Relaxed structures: TbB2

Films of TbB2 were cut with (11-20) or (10-11) faces. Each has the bulk's composition, and bare surfaces. The in-plane lattice was held at the bulk's, and all atoms relaxed.

TbB2 (P6/mmm), spin-polarized, relaxed in PBEsol:
{"group": "P6/mmm", "cell": {"a": 3.218, "c": 3.816}, "sites": [["B", "2d", "1/3", "2/3", 0.5], ["Tb", "1a", 0, 0, 0]]}

The (11-20) surface of TbB2 (P6/mmm), 8.0 Å film, spin-polarized, relaxed in PBEsol:
15
Lattice="3.8157 0 0 0 5.5733 0 0 0 19.4359" pbc="T T F"
Tb 0 2.787 6.344
B 1.908 0.813 6.742
B 1.908 4.76 6.742
Tb 0 0 8.133
B 1.908 1.896 8.096
B 1.908 3.677 8.096
B 1.908 0.934 9.718
Tb 0 2.787 9.718
B 1.908 4.639 9.718
Tb 0 0 11.303
B 1.908 1.896 11.34
B 1.908 3.677 11.34
B 1.908 0.813 12.694
B 1.908 4.76 12.694
Tb 0 2.787 13.092

The (10-11) surface of TbB2 (P6/mmm), 9.0 Å film, spin-polarized, relaxed in PBEsol:
12
Lattice="4.9913 0.0001 0 -1.0372 3.046 0 0 0 20.5017" pbc="T T F"
Tb 2.944 1.003 6.77
B 0.443 1.85 6.825
B 0.468 0.159 7.296
B 3.276 2.815 8.719
Tb 0.851 1.989 9.204
B 3.309 1.127 9.457
B 2.33 0.793 11.044
Tb 3.75 2.977 11.297
B 1.326 2.151 11.783
B 0.18 1.761 13.206
B 0.205 0.07 13.677
Tb 2.694 0.917 13.732
